Relaxed structures: BaSi2

The outermost plane of Ba on both faces of a (11-20) film of BaSi2 was replaced by Sc, Sr or La. The film has 15 atoms in its cell. They relaxed, at the in-plane lattice that an earlier step gave it.

A (11-20) film of BaSi2, about 10 Å thick, relaxed in LDA (Quantum ESPRESSO):
15
Lattice="4.9764 0 0 0 7.0289 0 0 0 21.1497" pbc="T T F"
Ba 0 3.514 6.249
Si 2.488 1.173 6.465
Si 2.488 5.856 6.465
Ba 0 0 8.482
Si 2.488 2.323 8.506
Si 2.488 4.706 8.506
Si 2.488 1.196 10.575
Ba 0 3.514 10.575
Si 2.488 5.832 10.575
Si 2.488 2.323 12.644
Si 2.488 4.706 12.644
Ba 0 0 12.668
Si 2.488 1.173 14.684
Si 2.488 5.856 14.684
Ba 0 3.514 14.901

A (11-20) film of BaSi2, about 10 Å thick, with Sc for the outermost Ba, relaxed in LDA (Quantum ESPRESSO):
15
Lattice="4.9764 0 0 0 7.0289 0 0 0 21.6518" pbc="T T F"
Si 2.488 1.306 6.659
Si 2.488 5.723 6.659
Sc 0 3.514 7.247
Ba 0 0 8.615
Si 2.488 2.335 8.748
Si 2.488 4.694 8.748
Si 2.488 1.193 10.826
Ba 0 3.514 10.826
Si 2.488 5.836 10.826
Si 2.488 2.335 12.904
Si 2.488 4.694 12.904
Ba 0 0 13.037
Sc 0 3.514 14.405
Si 2.488 1.306 14.993
Si 2.488 5.723 14.993

A (11-20) film of BaSi2, about 10 Å thick, with Sr for the outermost Ba, relaxed in LDA (Quantum ESPRESSO):
15
Lattice="4.9764 0 0 0 7.0289 0 0 0 21.6518" pbc="T T F"
Si 2.488 1.193 6.698
Sr 0 3.514 6.659
Si 2.488 5.836 6.698
Ba 0 0 8.706
Si 2.488 2.32 8.754
Si 2.488 4.708 8.754
Si 2.488 1.199 10.826
Ba 0 3.514 10.826
Si 2.488 5.829 10.826
Ba 0 0 12.946
Si 2.488 2.32 12.898
Si 2.488 4.708 12.898
Si 2.488 1.193 14.954
Sr 0 3.514 14.993
Si 2.488 5.836 14.954

A (11-20) film of BaSi2, about 10 Å thick, with La for the outermost Ba, relaxed in LDA (Quantum ESPRESSO):
15
Lattice="4.9764 0 0 0 7.0289 0 0 0 21.6518" pbc="T T F"
Si 2.488 1.245 6.684
Si 2.488 5.784 6.684
La 0 3.514 6.906
Ba 0 0 8.672
Si 2.488 2.333 8.746
Si 2.488 4.695 8.746
Si 2.488 1.19 10.826
Ba 0 3.514 10.826
Si 2.488 5.839 10.826
Si 2.488 2.333 12.906
Si 2.488 4.695 12.906
Ba 0 0 12.98
La 0 3.514 14.745
Si 2.488 1.245 14.968
Si 2.488 5.784 14.968
